Relaxed structures: RbCsAg3AuP2

In RbCsAg3AuP2, every P atom was replaced by As or Sb. Each began in the structure of RbCsAg3AuP2, and the atoms and the lattice relaxed within its symmetry.

RbCsAg3AuP2 (Cm), relaxed in optB86b-vdW (VASP):
{"group": "Cm", "cell": {"a": 15.824, "b": 5.781, "c": 5.875, "beta": 108.74}, "sites": [["Ag", "2a", 0.1232, 0.5, 0.8745], ["Ag", "4b", 0.3752, 0.2516, 0.3744], ["Au", "2a", 0.124, 0.5, 0.3725], ["Cs", "2a", 0.2482, 0, 0.7461], ["P", "2a", 0.0004, 0.5, 0.513], ["P", "2a", 0.2483, 0.5, 0.2332], ["Rb", "2a", 0.0054, 0, 0.0119]]}

RbCsAg3AuP2 (Cm), relaxed in r2SCAN+SOC (our DFT code):
{"group": "Cm", "cell": {"a": 15.844, "b": 5.824, "c": 5.939, "beta": 110.08}, "sites": [["Ag", "2a", 0.1229, 0.5, 0.8731], ["Ag", "4b", 0.3749, 0.2519, 0.3742], ["Au", "2a", 0.1236, 0.5, 0.3711], ["Cs", "2a", 0.2482, 0, 0.7445], ["P", "2a", 0.0008, 0.5, 0.5033], ["P", "2a", 0.2472, 0.5, 0.2406], ["Rb", "2a", 0.0075, 0, 0.0191]]}

RbCsAg3AuP2 (Cm), relaxed in HSE06 (our DFT code):
{"group": "Cm", "cell": {"a": 15.72, "b": 5.98, "c": 6.156, "beta": 111.62}, "sites": [["Ag", "2a", 0.1223, 0.5, 0.8715], ["Ag", "4b", 0.3744, 0.2521, 0.3731], ["Au", "2a", 0.1232, 0.5, 0.3701], ["Cs", "2a", 0.2482, 0, 0.7438], ["P", "2a", 0.0008, 0.5, 0.5], ["P", "2a", 0.246, 0.5, 0.2406], ["Rb", "2a", 0.0107, 0, 0.0277]]}

RbCsAg3AuP2 (Cm), relaxed in HISS+SOC (our DFT code):
{"group": "Cm", "cell": {"a": 15.722, "b": 5.941, "c": 6.098, "beta": 111.54}, "sites": [["Ag", "2a", 0.1225, 0.5, 0.8714], ["Ag", "4b", 0.3743, 0.2518, 0.3732], ["Au", "2a", 0.1233, 0.5, 0.3705], ["Cs", "2a", 0.2478, 0, 0.7427], ["P", "2a", 0.0009, 0.5, 0.4978], ["P", "2a", 0.246, 0.5, 0.2431], ["Rb", "2a", 0.0109, 0, 0.028]]}

RbCsAg3AuAs2 (Cm), relaxed in PBEsol (our DFT code):
{"group": "Cm", "cell": {"a": 16.577, "b": 5.74, "c": 5.789, "beta": 107.0}, "sites": [["Ag", "2a", 0.1237, 0.5, 0.8746], ["Ag", "4b", 0.375, 0.2511, 0.3739], ["As", "2a", 0.2492, 0.5, 0.2294], ["As", "2a", 0.4998, 0, 0.5172], ["Au", "2a", 0.1244, 0.5, 0.3735], ["Cs", "2a", 0.2469, 0, 0.7411], ["Rb", "2a", 0.0059, 0, 0.0163]]}

RbCsAg3AuAs2 (Cm), relaxed in r2SCAN+SOC (our DFT code):
{"group": "Cm", "cell": {"a": 16.599, "b": 5.803, "c": 5.865, "beta": 106.6}, "sites": [["Ag", "2a", 0.1233, 0.5, 0.8743], ["Ag", "4b", 0.3749, 0.2515, 0.3732], ["As", "2a", 0.2486, 0.5, 0.2273], ["As", "2a", 0.4999, 0, 0.5181], ["Au", "2a", 0.1241, 0.5, 0.3728], ["Cs", "2a", 0.2468, 0, 0.7407], ["Rb", "2a", 0.0074, 0, 0.0204]]}

RbCsAg3AuAs2 (Cm), relaxed in HSE06 (our DFT code):
{"group": "Cm", "cell": {"a": 16.491, "b": 5.957, "c": 6.075, "beta": 108.19}, "sites": [["Ag", "2a", 0.1227, 0.5, 0.8729], ["Ag", "4b", 0.3746, 0.2516, 0.3726], ["As", "2a", 0.0002, 0.5, 0.5127], ["As", "2a", 0.2477, 0.5, 0.2292], ["Au", "2a", 0.1239, 0.5, 0.3712], ["Cs", "2a", 0.2469, 0, 0.7414], ["Rb", "2a", 0.0095, 0, 0.0274]]}

RbCsAg3AuAs2 (Cm), relaxed in HISS+SOC (our DFT code):
{"group": "Cm", "cell": {"a": 16.43, "b": 5.926, "c": 6.031, "beta": 107.96}, "sites": [["Ag", "2a", 0.1229, 0.5, 0.8727], ["Ag", "4b", 0.3745, 0.2513, 0.3727], ["As", "2a", 0.0003, 0.5, 0.5121], ["As", "2a", 0.2475, 0.5, 0.2301], ["Au", "2a", 0.1239, 0.5, 0.3715], ["Cs", "2a", 0.2464, 0, 0.7401], ["Rb", "2a", 0.0101, 0, 0.0281]]}

RbCsAg3AuSb2 (Cm), relaxed in PBEsol (our DFT code):
{"group": "Cm", "cell": {"a": 17.978, "b": 5.777, "c": 5.801, "beta": 104.44}, "sites": [["Ag", "2a", 0.124, 0.5, 0.8757], ["Ag", "4b", 0.375, 0.2505, 0.3724], ["Au", "2a", 0.1246, 0.5, 0.375], ["Cs", "2a", 0.2446, 0, 0.7291], ["Rb", "2a", 0.0075, 0, 0.0267], ["Sb", "2a", 0.2499, 0.5, 0.2217], ["Sb", "2a", 0.4994, 0, 0.5269]]}

RbCsAg3AuSb2 (Cm), relaxed in optB86b-vdW (VASP):
{"group": "Cm", "cell": {"a": 17.908, "b": 5.807, "c": 5.818, "beta": 102.26}, "sites": [["Ag", "2a", 0.1241, 0.5, 0.8769], ["Ag", "4b", 0.3752, 0.2506, 0.3701], ["Au", "2a", 0.1244, 0.5, 0.3763], ["Cs", "2a", 0.2439, 0, 0.7239], ["Rb", "2a", 0.0082, 0, 0.0307], ["Sb", "2a", 0.2509, 0.5, 0.2076], ["Sb", "2a", 0.4981, 0, 0.5443]]}

RbCsAg3AuSb2 (Cm), relaxed in r2SCAN+SOC (our DFT code):
{"group": "Cm", "cell": {"a": 17.956, "b": 5.856, "c": 5.891, "beta": 103.72}, "sites": [["Ag", "2a", 0.1238, 0.5, 0.8758], ["Ag", "4b", 0.375, 0.2508, 0.3715], ["Au", "2a", 0.1244, 0.5, 0.3744], ["Cs", "2a", 0.2439, 0, 0.7261], ["Rb", "2a", 0.009, 0, 0.0325], ["Sb", "2a", 0.2497, 0.5, 0.2175], ["Sb", "2a", 0.4993, 0, 0.5308]]}

RbCsAg3AuSb2 (Cm), relaxed in HSE06 (our DFT code):
{"group": "Cm", "cell": {"a": 17.953, "b": 5.99, "c": 6.063, "beta": 105.48}, "sites": [["Ag", "2a", 0.1236, 0.5, 0.875], ["Ag", "4b", 0.3749, 0.2511, 0.3722], ["Au", "2a", 0.1243, 0.5, 0.3732], ["Cs", "2a", 0.2451, 0, 0.7315], ["Rb", "2a", 0.0086, 0, 0.0297], ["Sb", "2a", 0.2489, 0.5, 0.2242], ["Sb", "2a", 0.4999, 0, 0.522]]}

RbCsAg3AuSb2 (Cm), relaxed in HISS+SOC (our DFT code):
{"group": "Cm", "cell": {"a": 17.864, "b": 5.971, "c": 6.031, "beta": 105.18}, "sites": [["Ag", "2a", 0.1238, 0.5, 0.8748], ["Ag", "4b", 0.3748, 0.2509, 0.3726], ["Au", "2a", 0.1244, 0.5, 0.3735], ["Cs", "2a", 0.244, 0, 0.7295], ["Rb", "2a", 0.0093, 0, 0.0304], ["Sb", "2a", 0, 0.5, 0.5221], ["Sb", "2a", 0.2489, 0.5, 0.2244]]}

RbCsAg3AuAs2 (Cm), held on the lattice of RbCsAg3AuP2, relaxed in r2SCAN (our DFT code):
{"group": "Cm", "cell": {"a": 15.841, "b": 5.826, "c": 5.953, "beta": 110.01}, "sites": [["Ag", "2a", 0.1217, 0.5, 0.875], ["Ag", "4b", 0.3752, 0.2524, 0.3753], ["As", "2a", 0.0003, 0.5, 0.5093], ["As", "2a", 0.2484, 0.5, 0.231], ["Au", "2a", 0.1246, 0.5, 0.372], ["Cs", "2a", 0.2479, 0, 0.7437], ["Rb", "2a", 0.0065, 0, 0.0185]]}

RbCsAg3AuAs2 (Cm), held on the lattice of RbCsAg3AuP2, relaxed in PBEsol (our DFT code):
{"group": "Cm", "cell": {"a": 15.808, "b": 5.763, "c": 5.858, "beta": 110.36}, "sites": [["Ag", "2a", 0.1221, 0.5, 0.8743], ["Ag", "4b", 0.3752, 0.2519, 0.3765], ["As", "2a", 0.0002, 0.5, 0.5052], ["As", "2a", 0.2489, 0.5, 0.2343], ["Au", "2a", 0.1251, 0.5, 0.3728], ["Cs", "2a", 0.2478, 0, 0.7443], ["Rb", "2a", 0.0054, 0, 0.0161]]}

RbCsAg3AuAs2 (Cm), held on the lattice of RbCsAg3AuP2, relaxed in r2SCAN+SOC (our DFT code):
{"group": "Cm", "cell": {"a": 15.833, "b": 5.826, "c": 5.94, "beta": 110.01}, "sites": [["Ag", "2a", 0.1215, 0.5, 0.8748], ["Ag", "4b", 0.3753, 0.2524, 0.3755], ["As", "2a", 0.0004, 0.5, 0.5076], ["As", "2a", 0.2484, 0.5, 0.2318], ["Au", "2a", 0.1247, 0.5, 0.3716], ["Cs", "2a", 0.2478, 0, 0.7438], ["Rb", "2a", 0.0067, 0, 0.0193]]}

RbCsAg3AuAs2 (Cm), held on the lattice of RbCsAg3AuP2, relaxed in HSE06 (our DFT code):
{"group": "Cm", "cell": {"a": 15.726, "b": 5.982, "c": 6.167, "beta": 111.79}, "sites": [["Ag", "2a", 0.1208, 0.5, 0.8729], ["Ag", "4b", 0.375, 0.2526, 0.3753], ["As", "2a", 0.0007, 0.5, 0.5015], ["As", "2a", 0.2473, 0.5, 0.2344], ["Au", "2a", 0.1244, 0.5, 0.3699], ["Cs", "2a", 0.2476, 0, 0.7453], ["Rb", "2a", 0.0092, 0, 0.0256]]}

RbCsAg3AuAs2 (Cm), held on the lattice of RbCsAg3AuP2, relaxed in HISS+SOC (our DFT code):
{"group": "Cm", "cell": {"a": 15.733, "b": 5.941, "c": 6.101, "beta": 111.65}, "sites": [["Ag", "2a", 0.1214, 0.5, 0.8722], ["Ag", "4b", 0.3748, 0.2524, 0.3752], ["As", "2a", 0.0006, 0.5, 0.4998], ["As", "2a", 0.2471, 0.5, 0.2372], ["Au", "2a", 0.1242, 0.5, 0.3702], ["Cs", "2a", 0.2475, 0, 0.7441], ["Rb", "2a", 0.0096, 0, 0.026]]}
